Computed properties of VZr4S6Se4 (P3m1)

This crystal was modelled from NbSn4S6Se4 (P3m1; itself made from SnS2 by substitution) by replacing Nb by V, then replacing Sn by Zr.

Structure relaxed by rVV10 in our DFT code. Also run on that structure: the hybrid HSE06 (our DFT code) and r2SCAN+rVV10 (VASP).

Computing times, on virtual CPUs of a shared Intel Xeon server
Method | k-points | One run
rVV10 (our DFT code) | 10×10×1 | 2.9 min on 1 CPU
r2SCAN+rVV10 (VASP) | 10×10×1 | not given
HISS (our DFT code) | 6×6×1 | 3.4 min on 6 CPUs
HSE06 (our DFT code) | 10×10×1 | 2.7 min on 12 CPUs
HSE06 (VASP) | 6×6×1 | not given
PBEsol+DMFT (w2dynamics) | 10×10×1 | not given
One run is the wall time to compute the 15-atom cell from scratch, at fixed geometry with those k-points, plus any analysis of its bands, orbitals and charges, which differs between methods. DMFT's k-points and times are for primitive cells, which can have fewer atoms, and one run covers its bands and all the iterations of its loop.

The formation energy's elemental references include the S8 molecule. HSE06 tends to make a metal's bands too wide and its moments too large, so a GGA is often nearer to measurement. The density of states is a broadened average over interpolated bands, and can be 20% or more from the value at the Fermi level itself. The spins were started parallel, and another order may lie lower. The geometry comes from the rVV10 functional, which tends to make lattice constants too large, by up to about 3%.

data_VZr4S6Se4
_symmetry_space_group_name_H-M 'P3m1'
_symmetry_Int_Tables_number 156
_cell_length_a 3.69
_cell_length_b 3.69
_cell_length_c 29.598
_cell_angle_alpha 90
_cell_angle_beta 90
_cell_angle_gamma 120
loop_
_atom_site_label
_atom_site_fract_x
_atom_site_fract_y
_atom_site_fract_z
S1 0.3333 0.6667 0.2504
S2 0.6667 0.3333 0.3475
S3 0.3333 0.6667 0.4465
S4 0.6667 0.3333 0.5448
S5 0.3333 0.6667 0.6438
S6 0.3333 0.6667 0.8489
Se1 0.3333 0.6667 0.0604
Se2 0.6667 0.3333 0.159
Se3 0.6667 0.3333 0.7435
Se4 0.6667 0.3333 0.9483
V1 0 0 0.211
Zr1 0 0 0.0044
Zr2 0 0 0.3969
Zr3 0 0 0.5942
Zr4 0 0 0.8003

Property | rVV10 | HSE06 | r2SCAN+rVV10
Formation energy (eV/atom) | −1.376 | n/a | n/a
Spin moment per atom (μB) | 0.07 | 0.07 | 0.07
Volume per atom (Å³) | 23.27 | n/a | n/a
Density of states within 0.4 eV of E_F (states/eV per atom) | 0.28 | 0.12 | 0.20

It has no band gap in rVV10. It has none in HSE06 either. r2SCAN-L in the program VASP has no result, as it failed a test of convergence. Dynamical mean-field theory (PBEsol+DMFT in w2dynamics; U = 4.9 eV and J = 0.64 eV on V d; a static U of 3 eV on S p and 3 eV on Se p) describes the paramagnet at 600 K. Such results depend on U and J, and some true Mott insulators stay metals. The paramagnet is a metal whose quasiparticles are damped, so its mass enhancement is rough. It has a mass enhancement of 2.2 and unscreened d moments of up to 1.2 μB.